Relaxed structures: VSnS4

Sheets with different numbers of (100) layers were taken from layered VSnS4, stacked as in the bulk. Indices refer to the conventional cell of the ordered crystal (C2/m). Each sheet stands free in vacuum, and its atoms and in-plane lattice relaxed.

VSnS4 (C2/m), spin-polarized, relaxed in rVV10:
{"group": "C2/m", "cell": {"a": 23.359, "b": 3.523, "c": 6.392, "beta": 105.2}, "sites": [["S", "4i", 0.0605, 0.5, 0.8571], ["S", "4i", 0.0669, 0, 0.4286], ["S", "4i", 0.1886, 0.5, 0.3784], ["S", "4i", 0.1887, 0, 0.844], ["Sn", "4i", 0.1176, 0, 0.1169], ["V", "4i", 0.1344, 0.5, 0.6261]]}

A sheet of VSnS4 (C2/m), 1 layer, spin-polarized, relaxed in rVV10:
6
Lattice="6.3619 0 0 0 3.5139 0 0 0 15.8874" pbc="T T F"
S 2.178 0 6.565
S 5.184 1.757 6.566
V 3.255 1.757 7.744
Sn 0.02 0 8.208
S 4.078 0 9.316
S 1.347 1.757 9.462

A sheet of VSnS4 (C2/m), 2 layers, spin-polarized, relaxed in rVV10:
12
Lattice="6.3664 0 0 0 3.5175 0 0 0 21.5378" pbc="T T F"
S 5.076 1.759 6.473
S 2.335 0 6.607
Sn 0.037 0 7.73
V 3.167 1.759 8.167
S 4.23 0 9.366
S 1.246 1.759 9.36
S 2.064 0 12.177
S 5.447 1.759 12.171
V 0.143 0 13.371
Sn 3.274 1.759 13.808
S 0.975 1.759 14.931
S 4.6 0 15.065
